Relaxed structures: VP2O7

One point defect at a time was put into VP2O7: O vacancy (site 1 of 4); O vacancy (site 2 of 4); V-on-P antisite. The perfect cell has 40 atoms. Its lattice was held, and the atoms relaxed.

A neutral O vacancy (site 1 of 4) in VP2O7 (P1), 40-atom cell, spin-polarized, relaxed in HSE06:
39
Lattice="-7.7987 0 2.173 0 -7.7949 2.173 0 0 8.692" pbc="T T T"
O -0.447 -5.937 1.902
O -0.455 -3.493 2.447
O -3.898 -3.889 2.675
O -3.396 -7.353 3.301
O -4.299 -0.467 3.292
O -5.848 -7.281 3.814
O -1.869 -0.494 3.894
P -4.512 -7.088 4.404
P -3.236 -0.709 4.442
V -0.007 -0.008 4.398
O -1.995 -4.206 5.038
O -5.8 -3.613 5.034
O -4.171 -5.804 5.055
O -3.575 -2.002 5.072
V -3.893 -3.905 5.489
P -0.71 -4.548 5.702
P -7.09 -3.272 5.689
O -0.539 -5.863 6.346
O -7.284 -1.935 6.275
O -7.353 -4.389 6.794
O -0.443 -3.391 6.769
O -3.903 -3.906 7.052
O -3.507 -7.336 7.664
O -4.402 -0.434 7.676
O -1.931 -0.493 8.068
O -5.964 -7.312 8.162
O -7.753 -0.015 8.312
P -3.232 -0.708 8.726
P -4.622 -7.083 8.767
O -4.326 -5.773 9.383
O -2.007 -4.299 9.387
O -5.801 -3.472 9.395
O -3.521 -2.01 9.364
V -3.907 -3.889 9.806
P -0.697 -4.587 10.018
P -7.108 -3.182 10.031
O -7.339 -1.848 10.653
O -7.355 -4.315 11.116
V -7.78 -7.792 12.228

A neutral O vacancy (site 1 of 4) in VP2O7 (P1), 40-atom cell, spin-polarized, relaxed in PBEsol (doubtful: it relaxed to a cell whose proportions differ from the given one's by over 8%):
39
Lattice="-7.7521 0 2.1446 0 -7.7837 2.1446 0 0 8.5784" pbc="T T T"
O -0.483 -5.925 1.887
O -0.473 -3.436 2.365
O -3.877 -3.891 2.686
O -3.376 -7.298 3.296
O -4.325 -0.498 3.29
O -5.86 -7.254 3.782
O -1.85 -0.507 3.794
V 0 -0.005 4.327
P -4.52 -7.071 4.396
P -3.202 -0.716 4.406
O -2.005 -4.232 4.895
O -5.744 -3.572 4.895
O -4.192 -5.796 5.088
O -3.523 -2 5.085
V -3.872 -3.897 5.418
P -0.713 -4.561 5.577
P -7.038 -3.24 5.57
O -0.533 -5.886 6.224
O -7.228 -1.902 6.186
O -0.468 -3.382 6.638
O -7.283 -4.397 6.653
O -3.877 -3.892 7.002
O -3.422 -7.298 7.594
O -4.384 -0.473 7.601
O -5.912 -7.29 8.036
O -1.89 -0.51 8.014
O -7.728 -0.008 8.197
P -4.576 -7.071 8.68
P -3.209 -0.708 8.668
O -2.011 -4.273 9.183
O -5.747 -3.491 9.185
O -4.283 -5.775 9.347
O -3.505 -1.997 9.35
V -3.882 -3.887 9.681
P -0.707 -4.579 9.849
P -7.049 -3.188 9.856
O -7.267 -1.852 10.498
O -7.282 -4.353 10.929
V -7.744 -7.781 12.066

A neutral O vacancy (site 1 of 4) in VP2O7 (P1), 40-atom cell, spin-polarized, relaxed in r2SCAN:
39
Lattice="-7.748 0 2.124 0 -7.7853 2.124 0 0 8.4959" pbc="T T T"
O -0.504 -5.925 1.897
O -0.473 -3.448 2.361
O -3.875 -3.896 2.682
O -3.377 -7.306 3.241
O -4.315 -0.493 3.242
O -5.844 -7.228 3.735
O -1.853 -0.522 3.733
P -4.507 -7.066 4.34
P -3.196 -0.716 4.347
O -1.986 -4.213 4.844
O -5.748 -3.59 4.839
O -4.162 -5.807 5.037
O -3.52 -1.987 5.03
V -3.864 -3.895 5.365
P -0.712 -4.546 5.537
P -7.025 -3.248 5.522
O -7.192 -1.912 6.128
O -0.552 -5.865 6.185
V -7.743 -0.001 6.387
O -7.271 -4.387 6.613
O -0.47 -3.374 6.596
O -3.876 -3.889 6.948
O -3.414 -7.303 7.507
O -4.395 -0.469 7.507
O -5.898 -7.274 7.915
O -1.913 -0.537 7.901
O -7.712 -0.011 8.117
P -4.575 -7.07 8.573
P -3.222 -0.716 8.563
O -2.006 -4.282 9.104
O -5.76 -3.486 9.112
O -4.292 -5.785 9.248
O -3.519 -1.99 9.254
V -3.886 -3.89 9.595
P -0.714 -4.587 9.773
P -7.051 -3.19 9.787
V -7.742 -0.003 9.845
O -7.257 -1.866 10.44
O -7.289 -4.361 10.842

A neutral O vacancy (site 2 of 4) in VP2O7 (P1), 40-atom cell, spin-polarized, relaxed in HSE06:
39
Lattice="-7.7987 0 2.173 0 -7.7949 2.173 0 0 8.692" pbc="T T T"
O -0.448 -3.765 2.414
O -3.8 -3.877 2.633
O -4.355 -0.452 3.327
O -3.408 -7.385 3.355
O -0.097 -7.295 3.425
O -5.868 -7.303 3.755
O -1.923 -0.37 3.92
P -4.551 -7.094 4.413
P -3.272 -0.674 4.47
V -0.052 -0.037 4.45
O -4.266 -5.785 5.037
O -1.986 -4.297 5.098
O -5.793 -3.501 5.057
O -3.521 -1.997 5.076
V -3.897 -3.899 5.501
P -7.161 -3.29 5.611
P -0.659 -4.575 5.71
O -0.008 -0.061 6.025
O -7.521 -1.923 6.082
O -0.416 -5.912 6.312
O -7.316 -4.333 6.811
O -0.4 -3.429 6.774
O -3.908 -3.917 7.063
O -3.58 -7.322 7.701
O -4.358 -0.466 7.726
O -1.903 -0.267 8.052
O -6.003 -7.458 8.256
P -3.154 -0.682 8.743
P -4.672 -7.119 8.833
O -3.258 -2.047 9.299
O -4.465 -5.782 9.423
O -1.977 -4.588 9.367
O -5.725 -3.316 9.432
V -3.828 -3.916 9.767
P -0.612 -4.921 9.932
P -7.074 -3.148 10.047
V -0.002 -7.641 10.602
O -7.409 -1.82 10.635
O -7.282 -4.332 11.072

A neutral O vacancy (site 2 of 4) in VP2O7 (P1), 40-atom cell, spin-polarized, relaxed in PBEsol (doubtful: it relaxed to a cell whose proportions differ from the given one's by over 8%):
39
Lattice="-7.7521 0 2.1446 0 -7.7837 2.1446 0 0 8.5784" pbc="T T T"
O -0.476 -3.778 2.391
O -3.779 -3.873 2.626
O -3.353 -7.348 3.311
O -4.361 -0.49 3.282
O -0.126 -7.215 3.376
O -5.84 -7.28 3.658
O -1.899 -0.37 3.817
P -4.53 -7.081 4.356
P -3.242 -0.679 4.413
V -0.051 -0.04 4.383
O -5.739 -3.493 4.95
O -4.253 -5.782 5.025
O -1.978 -4.312 4.989
O -3.471 -1.998 5.062
V -3.866 -3.897 5.427
P -7.108 -3.296 5.539
P -0.657 -4.575 5.648
O -7.478 -1.926 6.029
O -0.422 -5.903 6.297
O -7.225 -4.361 6.742
O -0.432 -3.384 6.689
O -3.875 -3.914 7.011
O -3.528 -7.278 7.599
O -4.372 -0.495 7.627
O -1.892 -0.264 7.883
O -5.982 -7.452 8.086
O -7.745 -0.066 8.122
P -3.128 -0.69 8.62
P -4.661 -7.104 8.714
O -1.985 -4.627 9.213
O -3.201 -2.057 9.203
O -4.485 -5.764 9.336
O -5.677 -3.266 9.277
V -3.81 -3.913 9.625
P -0.61 -4.954 9.789
P -7.026 -3.117 9.924
V -0.011 -7.599 10.427
O -7.368 -1.794 10.548
O -7.204 -4.347 10.923

A neutral O vacancy (site 2 of 4) in VP2O7 (P1), 40-atom cell, spin-polarized, relaxed in r2SCAN:
39
Lattice="-7.748 0 2.124 0 -7.7853 2.124 0 0 8.4959" pbc="T T T"
O -0.473 -3.763 2.351
O -3.778 -3.882 2.622
O -4.355 -0.488 3.25
O -3.37 -7.34 3.274
O -0.126 -7.263 3.407
O -5.843 -7.279 3.633
O -1.902 -0.367 3.758
P -4.536 -7.082 4.319
V -0.045 -0.036 4.325
P -3.231 -0.675 4.364
O -1.969 -4.323 4.93
O -5.742 -3.483 4.881
O -4.267 -5.792 4.992
O -3.446 -1.986 5.015
V -3.862 -3.895 5.373
P -7.102 -3.291 5.471
P -0.653 -4.572 5.585
O -7.465 -1.932 5.965
O -0.416 -5.886 6.24
O -0.427 -3.381 6.614
O -7.225 -4.357 6.66
O -3.876 -3.905 6.956
O -3.516 -7.281 7.524
O -4.366 -0.492 7.546
O -1.898 -0.27 7.813
O -5.962 -7.447 7.983
O -7.733 -0.077 8.039
P -3.133 -0.684 8.541
P -4.654 -7.106 8.62
O -1.977 -4.627 9.107
O -3.206 -2.037 9.136
O -4.488 -5.777 9.249
O -5.684 -3.26 9.185
V -3.811 -3.912 9.54
P -0.613 -4.946 9.692
P -7.028 -3.123 9.83
V -0.017 -7.613 10.369
O -7.368 -1.819 10.473
O -7.206 -4.362 10.805

A neutral V-on-P antisite in VP2O7 (P1), 40-atom cell, spin-polarized, relaxed in HSE06:
40
Lattice="-7.7987 0 2.173 0 -7.7949 2.173 0 0 8.692" pbc="T T T"
O -0.007 -0.141 1.622
O -0.391 -5.978 1.949
V -7.796 -0.094 2.235
O -0.351 -3.235 2.386
O -4.076 -3.849 2.595
O -3.478 -7.326 3.395
O -4.277 -0.477 3.401
O -5.917 -7.447 3.936
O -1.839 -0.442 3.953
P -4.588 -7.126 4.514
P -3.183 -0.701 4.526
O -2.048 -4.368 4.891
O -4.37 -5.794 5.116
O -5.728 -3.397 5.09
O -3.44 -2.014 5.15
P -0.719 -4.618 5.515
V -3.88 -3.909 5.501
P -7.069 -3.13 5.679
O -0.462 -5.931 6.139
O -7.286 -1.877 6.44
O -7.374 -4.381 6.624
O -0.488 -3.455 6.569
O -3.8 -3.944 7.062
O -3.475 -7.332 7.746
O -4.344 -0.432 7.741
O -5.936 -7.41 8.205
O -1.889 -0.393 8.224
V -7.785 -7.779 8.803
P -4.62 -7.104 8.822
P -3.216 -0.669 8.831
O -5.788 -3.354 9.064
O -2.133 -4.383 9.343
O -4.426 -5.768 9.414
O -3.451 -1.997 9.43
V -4.006 -3.869 9.727
P -7.096 -3.219 9.771
V -0.63 -4.554 9.918
O -7.785 -7.668 10.363
O -7.402 -1.937 10.448
O -7.226 -4.398 10.787

A neutral V-on-P antisite in VP2O7 (P1), 40-atom cell, spin-polarized, relaxed in PBEsol (doubtful: it relaxed to a cell whose proportions differ from the given one's by over 8%):
40
Lattice="-7.7521 0 2.1446 0 -7.7837 2.1446 0 0 8.5784" pbc="T T T"
V -0.01 -0.078 0.052
O -0.027 -0.149 1.63
O -0.418 -6.018 1.971
O -0.386 -3.208 2.357
O -4.041 -3.873 2.589
O -3.436 -7.269 3.337
O -4.279 -0.513 3.349
O -1.808 -0.472 3.847
O -5.902 -7.415 3.85
P -4.57 -7.106 4.459
P -3.15 -0.712 4.461
O -2.047 -4.357 4.788
O -5.679 -3.407 4.957
O -4.349 -5.787 5.109
O -3.41 -2.012 5.135
P -0.718 -4.61 5.442
V -3.858 -3.903 5.429
P -7.017 -3.125 5.584
O -0.486 -5.924 6.1
O -7.187 -1.867 6.376
O -7.293 -4.401 6.537
O -0.5 -3.411 6.48
O -3.792 -3.932 7.01
O -3.412 -7.288 7.634
O -4.353 -0.461 7.625
O -5.909 -7.37 8.034
O -1.872 -0.456 8.086
V -7.732 -7.775 8.669
P -4.595 -7.087 8.692
P -3.209 -0.681 8.722
O -5.723 -3.341 8.904
O -2.159 -4.259 9.199
O -4.404 -5.758 9.329
O -3.488 -1.977 9.39
V -3.965 -3.877 9.589
P -7.029 -3.208 9.645
V -0.632 -4.57 9.778
O -7.739 -7.674 10.249
O -7.31 -1.92 10.348
O -7.148 -4.424 10.628

A neutral V-on-P antisite in VP2O7 (P1), 40-atom cell, spin-polarized, relaxed in r2SCAN:
40
Lattice="-7.748 0 2.124 0 -7.7853 2.124 0 0 8.4959" pbc="T T T"
V -0.002 -0.089 0.058
O -0.007 -0.139 1.638
O -0.401 -5.983 1.967
O -0.406 -3.199 2.339
O -4.008 -3.847 2.602
O -3.424 -7.295 3.306
O -4.283 -0.502 3.32
O -5.885 -7.433 3.782
O -1.824 -0.466 3.805
P -4.569 -7.115 4.399
P -3.156 -0.7 4.421
O -2.035 -4.355 4.725
O -5.702 -3.383 4.883
O -4.368 -5.794 5.032
O -3.407 -1.992 5.096
V -3.866 -3.899 5.348
P -0.721 -4.608 5.385
P -7.019 -3.115 5.534
O -0.495 -5.915 6.038
O -7.192 -1.872 6.328
O -0.501 -3.427 6.43
O -7.29 -4.388 6.474
O -3.806 -3.942 6.928
O -3.421 -7.28 7.565
O -4.346 -0.468 7.552
O -5.901 -7.371 7.956
O -1.87 -0.421 7.978
V -7.734 -7.77 8.588
P -4.599 -7.087 8.618
P -3.188 -0.683 8.621
O -5.73 -3.323 8.831
O -2.14 -4.387 9.062
O -4.429 -5.772 9.27
O -3.407 -1.993 9.266
V -3.963 -3.874 9.517
P -7.031 -3.213 9.563
V -0.636 -4.56 9.694
O -7.738 -7.667 10.168
O -7.33 -1.95 10.282
O -7.131 -4.428 10.545
